SrCaFe2O4 (I4/mmm)

The starting structure is that of SrFeO2 (P4/mmm), with 1/2 of the Sr replaced by Ca in one ordered arrangement.

Quantum ESPRESSO relaxed the cell in PBE, with GBRV 1.5 ultrasoft PBE pseudopotentials, cutoffs of 40 Ry for the orbitals and 320 Ry for the density, and Gaussian smearing of 0.1 eV. That geometry also served for PBE+U (VASP; U = 3 eV on Cr d, U = 5.3 eV on Fe d, U = 5 eV on Co d). A copy was also relaxed with the machine-learned potential SevenNet-0.

Computing times, on virtual CPUs of a shared server
Method | k-points | One run
PBE (Quantum ESPRESSO) | 9×9×9 | 97 s on 8 CPUs
PBE+U (VASP) | 9×9×9 | not given
SevenNet-0 | n/a | under 1 s on 1 CPU
One run is the wall time to compute the 8-atom cell from scratch, at fixed geometry with those k-points, plus any analysis of its bands, orbitals and charges, which differs between methods.

A machine-learned potential finds that this structure, once disturbed, distorts and gains at least 22 meV per atom. PBE often misses the gap of magnetic compounds like this one. Bulk SrCaFe2O4 was computed with parallel spins. At its relaxed geometry under PBE, the lower of two antiparallel starts ends about 95 meV per magnetic atom higher, and no other order was tried.

Property | Method and value
Formation energy (eV/atom) | PBE gives −1.956
Spin moment per atom (μB) | PBE gives 0.79, PBE+U gives 1.00
Volume per atom (Å³) | PBE gives 12.80, SevenNet-0 gives 13.72
Bulk modulus (GPa) | SevenNet-0 gives 88

It has no band gap in PBE, and the states at the Fermi level are mainly Fe d.

A sample of this composition has been made, with a cell that fits P4/mmm (Zeroual et al., 2016).

At 0 K, SevenNet-0 finds it unstable, with imaginary vibration at the zone centre (down to 155i cm⁻¹).

data_SrCaFe2O4
_symmetry_space_group_name_H-M 'I4/mmm'
_symmetry_Int_Tables_number 139
_cell_length_a 5.504
_cell_length_b 5.504
_cell_length_c 6.759
_cell_angle_alpha 90
_cell_angle_beta 90
_cell_angle_gamma 90
loop_
_atom_site_label
_atom_site_fract_x
_atom_site_fract_y
_atom_site_fract_z
O1 0.25 0.25 0.25
Ca1 0 0 0.5
Fe1 0 0.5 0.25
Sr1 0 0 0